Relaxed structures: InGaS2

In InGaS2, every In atom was replaced by Na, Au or Tl. Each began in the structure of InGaS2, and the atoms and the lattice relaxed within its symmetry.

InGaS2 (P-6m2), relaxed in PBE+D3(BJ):
{"group": "P-6m2", "cell": {"a": 3.73, "c": 15.863}, "sites": [["Ga", "2g", 0, 0, 0.4227], ["In", "2i", "2/3", "1/3", 0.0879], ["S", "2g", 0, 0, 0.1681], ["S", "2i", "2/3", "1/3", 0.3584]]}

AuGaS2 (P-6m2), unstable to distortion according to a learned potential, relaxed in PBE+D3(BJ):
{"group": "P-6m2", "cell": {"a": 3.82, "c": 14.65}, "sites": [["Au", "2i", "2/3", "1/3", 0.0991], ["Ga", "2g", 0, 0, 0.416], ["S", "2g", 0, 0, 0.1452], ["S", "2i", "2/3", "1/3", 0.3503]]}

NaGaS2 (P-6m2), held on the lattice of InGaS2, relaxed in PBE+D3(BJ):
{"group": "P-6m2", "cell": {"a": 3.73, "c": 15.863}, "sites": [["Ga", "2g", 0, 0, 0.4222], ["Na", "2i", "2/3", "1/3", 0.1013], ["S", "2g", 0, 0, 0.1896], ["S", "2i", "2/3", "1/3", 0.3606]]}
